Crystal record: V3MoRu12 (Imm2)

This crystal was modelled from VRu3 (P63/mmc) by replacing 25% of the V by Mo in an ordered pattern.

The geometry is from PBEsol (420 eV cutoff) under symmetry constraints. Single-point runs followed with the hybrid HSE06 and the hybrid HISS. Values from the machine-learned potential PET-OMAD-S follow a separate relaxation.

Computing times, on virtual CPUs of a shared AMD EPYC server
Method | k-points | One run
PBEsol | 6×6×6 | 1.9 min on 1 CPU
r2SCAN | 6×6×6 | 1.9 min on 1 CPU
HSE06 | 6×6×6 | 2.4 min on 12 CPUs
HISS | 6×6×6 | 2.9 min on 12 CPUs
PET-OMAD-S | n/a | under 1 s on 1 CPU
One run is the wall time to compute the 16-atom cell from scratch, at fixed geometry with those k-points, plus any analysis of its bands, orbitals and charges, which differs between methods.

HSE06 tends to make a metal's bands too wide and its moments too large, so a GGA is often nearer to measurement. HISS tends to make a metal's bands too wide and its moments too large, so a GGA is often nearer to measurement. HISS is a doubly range-separated hybrid on PBE, with exact exchange only at middle range. The density of states is a broadened average over interpolated bands, and can be 20% or more from the value at the Fermi level itself. A review of the runs doubts the formation energy and density of states from HSE06 and HISS, as the result may owe much to the strain of another method's geometry.

data_V3MoRu12
_symmetry_space_group_name_H-M 'Imm2'
_symmetry_Int_Tables_number 44
_cell_length_a 5.401
_cell_length_b 8.504
_cell_length_c 9.332
_cell_angle_alpha 90
_cell_angle_beta 90
_cell_angle_gamma 90
loop_
_atom_site_label
_atom_site_fract_x
_atom_site_fract_y
_atom_site_fract_z
Mo1 0 0.5 0.3335
V1 0 0 0.335
V2 0 0.2368 0.6654
Ru1 0.2483 0 0.5836
Ru2 0.2562 0 0.0871
Ru3 0.2493 0.2483 0.4158
Ru4 0 0 0.8326
Ru5 0.5 0 0.3283
Ru6 0 0.2442 0.1675

Property | Method and value
Formation energy (eV/atom) | PBEsol gives −0.090, PET-OMAD-S gives −0.110
Volume per atom (Å³) | PBEsol gives 13.39, PET-OMAD-S gives 13.33
Bulk modulus (GPa) | PBEsol gives 307, PET-OMAD-S gives 283
Density of states within 0.4 eV of E_F (states/eV per atom) | PBEsol gives 1.11, HSE06 gives 0.85, HISS gives 0.81
Shear modulus (GPa) | PBEsol gives 142, PET-OMAD-S gives 128
Debye temperature from elasticity (K) | PBEsol gives 496, PET-OMAD-S gives 470

It has no band gap in PBEsol, and the states at the Fermi level are mainly Ru d and V d. It has none in HSE06 or HISS either.

At 0 K, PBEsol finds no imaginary vibration at the zone centre. Its PBEsol energy of mixing from VRu3 and MoRu3 in the P63/mmc structure is +5 meV/atom.